Relaxed structures: La6CN2O3

One point defect at a time was put into La6CN2O3: La vacancy (next to 3 N and 3 O); La vacancy (next to 2 C, 1 N and 3 O); La interstitial. The perfect cell has 36 atoms. Its lattice was held, and the atoms relaxed.

La6CN2O3 (C2/m), relaxed in r2SCAN+D3(BJ):
{"group": "C2/m", "cell": {"a": 16.136, "b": 3.721, "c": 7.401, "beta": 103.03}, "sites": [["C", "2a", 0, 0, 0], ["La", "4i", 0.0009, 0.5, 0.2497], ["La", "4i", 0.166, 0, 0.0855], ["La", "4i", 0.168, 0, 0.5801], ["N", "4i", 0.1703, 0.5, 0.3386], ["O", "2c", 0, 0, 0.5], ["O", "4i", 0.1657, 0.5, 0.8297]]}

A neutral La vacancy (next to 3 N and 3 O) in La6CN2O3 (C2/m), 36-atom cell, relaxed in r2SCAN:
35
Lattice="-1.6835 3.7345 7.2373 -8.098 5.6018 -0.0044 -8.098 -5.6018 -0.0044" pbc="T T T"
C -8.129 5.579 0.024
La -5.536 1.876 0.495
La -5.54 -1.856 0.622
La -13.68 -0.029 0.774
O -11.113 0.007 1.237
O -2.948 1.865 1.204
O -11.041 3.711 1.234
La -8.518 -0.001 1.792
La -8.505 3.744 1.813
La -8.466 -3.761 1.853
N -5.83 3.48 2.228
N -13.981 2.098 2.327
N -5.976 0.001 2.483
La -11.544 -1.846 3.05
La -3.473 0.002 3.014
La -11.589 1.824 3.089
O -9.244 5.607 3.543
O -8.937 -1.9 3.6
O -8.932 1.9 3.612
La -6.345 1.943 4.133
La -14.458 3.684 4.218
N -11.66 -0.021 4.834
N -3.869 1.91 4.78
N -11.98 3.703 4.786
La -9.31 0.002 5.442
La -9.35 3.762 5.406
La -9.33 7.449 5.428
O -6.741 -0.003 6.016
O -6.85 3.52 6.106
O -14.961 2.124 6.223
La -4.204 3.787 6.537
La -12.306 1.818 6.58
La -12.331 5.612 6.618
C -9.851 1.887 7.228
C -9.789 5.611 7.206

A neutral La vacancy (next to 3 N and 3 O) in La6CN2O3 (C2/m), 36-atom cell, relaxed in PBEsol:
35
Lattice="-1.6607 3.6985 7.1591 -8.0161 5.5477 -0.0108 -8.0161 -5.5477 -0.0108" pbc="T T T"
C -8.055 5.523 0.005
La -5.472 1.853 0.477
La -5.475 -1.834 0.609
La -13.533 -0.027 0.761
O -10.999 0.005 1.206
O -2.911 1.852 1.196
O -10.921 3.672 1.214
La -8.377 -3.723 1.834
La -8.439 -0.001 1.775
La -8.412 3.708 1.797
N -5.773 3.443 2.193
N -13.846 2.083 2.287
N -5.92 -0.002 2.455
La -11.416 -1.832 3.004
La -3.431 0.003 2.974
La -11.458 1.81 3.044
O -8.853 -1.88 3.55
O -9.143 5.553 3.503
O -8.849 1.879 3.564
La -6.281 1.92 4.086
La -14.313 3.655 4.167
N -3.82 1.889 4.73
N -11.85 3.668 4.728
N -11.538 -0.019 4.781
La -9.251 3.726 5.333
La -9.204 0.001 5.372
La -9.227 7.378 5.356
O -6.664 -0.006 5.946
O -6.791 3.488 6.028
O -14.81 2.102 6.152
La -12.187 1.798 6.5
La -4.16 3.75 6.467
La -12.206 5.56 6.541
C -9.746 1.868 7.143
C -9.681 5.558 7.132

A neutral La vacancy (next to 3 N and 3 O) in La6CN2O3 (C2/m), 36-atom cell, relaxed in r2SCAN+D3(BJ):
35
Lattice="-1.6751 3.7212 7.2088 -8.0679 5.5818 -0.0068 -8.0679 -5.5818 -0.0068" pbc="T T T"
C -8.099 5.56 0.018
La -5.512 1.867 0.486
La -5.519 -1.849 0.618
La -13.628 -0.025 0.771
O -11.069 0.006 1.225
O -2.936 1.859 1.203
O -10.999 3.7 1.226
La -8.435 -3.748 1.847
La -8.488 -0.001 1.784
La -8.467 3.732 1.808
N -5.812 3.47 2.219
N -13.932 2.087 2.315
N -5.954 0 2.47
La -11.5 -1.839 3.034
La -3.459 0.002 3
La -11.542 1.817 3.073
O -9.2 5.586 3.529
O -8.906 -1.891 3.583
O -8.903 1.89 3.594
La -6.322 1.937 4.116
La -14.405 3.669 4.201
N -11.621 -0.02 4.812
N -3.853 1.901 4.762
N -11.933 3.692 4.765
La -9.271 0.001 5.417
La -9.311 3.75 5.379
La -9.29 7.422 5.402
O -6.716 -0.005 5.993
O -6.823 3.515 6.076
O -14.901 2.112 6.191
La -4.189 3.773 6.512
La -12.263 1.81 6.55
La -12.283 5.592 6.59
C -9.809 1.88 7.197
C -9.749 5.591 7.177

A neutral La vacancy (next to 2 C, 1 N and 3 O) in La6CN2O3 (C2/m), 36-atom cell, relaxed in r2SCAN:
35
Lattice="-1.6835 3.7345 7.2373 -8.098 5.6018 -0.0044 -8.098 -5.6018 -0.0044" pbc="T T T"
C -8.103 5.41 0.106
C -8.169 -1.64 0.179
La -13.692 0.035 0.541
La -5.583 -1.892 0.592
La -5.555 1.873 0.626
O -2.937 1.866 1.204
O -11.14 3.731 1.218
O -11.12 0.012 1.254
La -8.497 -3.717 1.676
La -8.516 3.727 1.801
La -8.524 -0.002 1.922
N -14.001 1.895 2.407
N -5.909 -0.007 2.493
N -5.865 3.707 2.465
La -3.416 -0.01 3.032
La -11.528 -1.828 3.057
La -11.519 1.824 3.101
O -8.868 -2.097 3.453
O -8.912 2.04 3.517
O -9.023 5.628 3.61
La -6.378 1.833 4.222
La -14.493 3.76 4.196
La -6.422 5.597 4.157
N -12.228 0.006 4.699
N -3.871 1.9 4.787
N -11.97 3.7 4.782
La -9.361 7.518 5.417
La -9.374 3.664 5.49
O -14.899 1.914 6.013
O -6.796 3.68 6.019
O -6.533 0.011 6.054
La -4.154 3.785 6.548
La -12.277 1.839 6.584
La -12.274 5.599 6.634
C -9.71 5.595 7.22

A neutral La vacancy (next to 2 C, 1 N and 3 O) in La6CN2O3 (C2/m), 36-atom cell, relaxed in PBEsol:
35
Lattice="-1.6607 3.6985 7.1591 -8.0161 5.5477 -0.0108 -8.0161 -5.5477 -0.0108" pbc="T T T"
C -8.024 5.354 0.1
C -8.087 -1.616 0.172
La -13.533 0.03 0.531
La -5.515 -1.872 0.581
La -5.483 1.853 0.614
O -11.011 0.008 1.228
O -2.901 1.851 1.197
O -11.028 3.695 1.192
La -8.409 -3.683 1.657
La -8.43 3.688 1.782
La -8.437 0.003 1.906
N -13.861 1.875 2.374
N -5.806 3.675 2.428
N -5.851 -0.009 2.451
La -11.399 -1.81 3.014
La -3.376 -0.01 2.993
La -11.397 1.808 3.054
O -8.775 -2.071 3.405
O -8.818 2.013 3.474
O -8.934 5.58 3.565
La -14.347 3.724 4.143
La -6.364 5.542 4.109
La -6.311 1.816 4.171
N -12.098 0.006 4.639
N -3.828 1.88 4.741
N -11.845 3.667 4.726
La -9.259 7.44 5.345
La -9.273 3.632 5.414
O -14.741 1.894 5.941
O -6.467 0.01 5.976
O -6.721 3.646 5.951
La -12.161 1.819 6.503
La -4.125 3.746 6.476
La -12.152 5.543 6.555
C -9.599 5.543 7.134

A neutral La vacancy (next to 2 C, 1 N and 3 O) in La6CN2O3 (C2/m), 36-atom cell, relaxed in r2SCAN+D3(BJ):
35
Lattice="-1.6751 3.7212 7.2088 -8.0679 5.5818 -0.0068 -8.0679 -5.5818 -0.0068" pbc="T T T"
C -8.073 5.393 0.102
C -8.138 -1.635 0.176
La -13.637 0.035 0.535
La -5.562 -1.887 0.585
La -5.531 1.866 0.621
O -11.077 0.01 1.242
O -2.926 1.86 1.203
O -11.096 3.719 1.208
La -8.463 -3.706 1.665
La -8.484 3.715 1.793
La -8.493 -0.001 1.916
N -13.95 1.887 2.395
N -5.887 -0.007 2.478
N -5.845 3.696 2.451
La -11.478 -1.822 3.042
La -3.401 -0.01 3.018
La -11.471 1.817 3.085
O -8.84 -2.083 3.44
O -8.878 2.026 3.506
O -8.987 5.61 3.594
La -6.4 5.577 4.141
La -6.357 1.826 4.204
La -14.442 3.748 4.177
N -12.176 0.006 4.678
N -3.855 1.892 4.769
N -11.924 3.688 4.761
La -9.324 7.492 5.391
La -9.337 3.65 5.463
O -6.516 0.011 6.025
O -14.84 1.904 5.985
O -6.767 3.671 5.994
La -4.138 3.772 6.523
La -12.229 1.831 6.555
La -12.227 5.578 6.606
C -9.673 5.576 7.189

A neutral La interstitial in La6CN2O3 (C2/m), 36-atom cell, relaxed in r2SCAN:
37
Lattice="-1.6835 3.7345 7.2373 -8.098 5.6018 -0.0044 -8.098 -5.6018 -0.0044" pbc="T T T"
C -8.173 -1.919 0.034
C -0.055 0.044 0.038
La -13.638 0.014 0.511
La -5.565 -1.858 0.632
La -5.395 1.806 1.056
O -11.039 0.007 1.17
O -11.073 3.765 1.229
O -2.902 1.825 1.358
La -8.493 0 1.769
La -8.457 3.734 1.782
La -8.485 -3.753 1.882
N -13.926 1.938 2.324
N -5.86 3.69 2.392
N -5.897 -0.037 2.528
La -11.46 1.882 2.934
La -11.431 -1.827 2.997
La -3.382 -0.05 3.131
O -9.044 5.498 3.494
O -8.935 -1.743 3.566
O -8.941 1.809 3.567
La -14.047 0.008 3.815
La -14.47 3.703 4.169
La -6.388 1.871 4.288
N -11.837 0.032 4.756
N -3.951 1.906 4.849
N -12.025 3.681 4.816
La -9.408 0.006 5.446
La -9.663 3.372 5.402
La -9.704 7.854 5.391
La -8.012 5.65 5.672
O -6.792 0.007 6.016
O -14.884 2.093 6.047
O -6.823 3.539 6.044
La -12.413 1.762 6.618
La -12.332 5.601 6.613
La -4.328 3.832 6.658
C -9.84 5.611 7.221

A neutral La interstitial in La6CN2O3 (C2/m), 36-atom cell, relaxed in PBEsol:
37
Lattice="-1.6607 3.6985 7.1591 -8.0161 5.5477 -0.0108 -8.0161 -5.5477 -0.0108" pbc="T T T"
C -8.099 -1.907 0.026
C -0.052 0.042 0.039
C -8.086 1.87 -0.003
La -13.49 0.005 0.488
La -5.499 -1.829 0.615
La -5.321 1.799 1.042
O -10.925 0.007 1.147
O -10.958 3.732 1.203
O -2.866 1.804 1.335
La -8.398 0.003 1.747
La -8.371 3.699 1.767
La -8.393 -3.711 1.859
N -13.79 1.911 2.284
N -5.802 3.672 2.366
N -5.831 -0.036 2.5
La -11.343 1.862 2.882
La -11.313 -1.803 2.951
La -3.339 -0.047 3.098
O -8.837 -1.727 3.519
O -8.844 1.781 3.516
O -8.915 5.462 3.453
La -13.923 0.022 3.781
La -14.324 3.674 4.118
La -6.324 1.857 4.233
N -11.723 0.027 4.701
N -3.901 1.895 4.796
N -11.908 3.639 4.763
La -9.573 3.319 5.31
La -9.59 7.782 5.312
La -9.294 0.005 5.376
La -7.978 5.563 5.625
O -6.718 0.01 5.949
O -14.744 2.006 5.955
O -6.732 3.549 5.969
La -12.284 1.752 6.548
La -12.213 5.549 6.528
La -4.27 3.785 6.591

A neutral La interstitial in La6CN2O3 (C2/m), 36-atom cell, relaxed in r2SCAN+D3(BJ):
37
Lattice="-1.6751 3.7212 7.2088 -8.0679 5.5818 -0.0068 -8.0679 -5.5818 -0.0068" pbc="T T T"
C -8.142 -1.913 0.033
C -0.053 0.043 0.04
La -13.585 0.012 0.506
La -5.542 -1.849 0.626
La -5.368 1.8 1.048
O -10.998 0.006 1.162
O -11.03 3.754 1.219
O -2.886 1.818 1.352
La -8.458 0.001 1.759
La -8.425 3.72 1.774
La -8.45 -3.74 1.877
N -13.873 1.931 2.31
N -5.839 3.679 2.381
N -5.876 -0.038 2.516
La -11.416 1.875 2.918
La -11.387 -1.82 2.981
La -3.369 -0.049 3.119
O -8.897 -1.735 3.548
O -8.903 1.801 3.548
O -9.007 5.479 3.477
La -13.996 0.009 3.802
La -14.419 3.689 4.15
La -6.367 1.866 4.265
N -11.79 0.032 4.737
N -3.936 1.901 4.828
N -11.983 3.666 4.796
La -9.365 0.006 5.423
La -9.627 3.357 5.373
La -9.665 7.829 5.363
La -7.99 5.627 5.65
O -6.766 0.007 5.991
O -14.828 2.076 6.019
O -6.794 3.534 6.016
La -12.367 1.755 6.594
La -4.31 3.818 6.633
La -12.288 5.582 6.583
C -9.807 5.594 7.192
